Pd3PtGe2Ga2 (Pm)

Pd3PtGe2Ga2 was derived from Pt2GeSi (Pmn21; itself made from PtSi by substitution) by replacing 75% of the Pt by Pd in an ordered pattern, then replacing Si by Ga.

How was it computed?
PBEsol: plane-wave DFT, gave the structure
SevenNet-l3i5: machine-learned potential, relaxed for itself

Computing times, on virtual CPUs of a shared Intel Xeon (Granite Rapids) server
Method | k-points | One run
PBEsol | 10×6×6 | 2.7 min on 2 CPUs
r2SCAN | 10×6×6 | 4.1 min on 1 CPU
SevenNet-l3i5 | n/a | under 1 s on 1 CPU
One run is the wall time to compute the 8-atom cell from scratch, at fixed geometry with those k-points, plus any analysis of its bands, orbitals and charges, which differs between methods.

The density of states is a broadened average over interpolated bands, and can be 20% or more from the value at the Fermi level itself.

What does the calculation predict?
Formation energy (eV/atom): PBEsol gives −0.586, SevenNet-l3i5 gives −0.542
Volume per atom (Å³): PBEsol gives 15.62, SevenNet-l3i5 gives 16.65
Bulk modulus (GPa): SevenNet-l3i5 gives 112
Density of states at E_F (states/eV per atom): PBEsol gives 0.26

It has no band gap in PBEsol.

What is known of its stability?
At 0 K, SevenNet-l3i5 finds no imaginary vibration in a supercell of 64 atoms.

Where are the atoms?
Monoclinic, Pm (No. 6), with a = 5.761 Å, b = 3.413 Å, c = 6.358 Å, β = 90.1°
Ga 1b (0.061, 1/2, 0.071), 1a (0.939, 0, 0.572)
Ge 1a (0.428, 0, 0.930), 1b (0.573, 1/2, 0.430)
Pd 1b (0.249, 1/2, 0.690), 1a (0.260, 0, 0.310), 1b (0.740, 1/2, 0.807)
Pt 1a (0.751, 0, 0.189)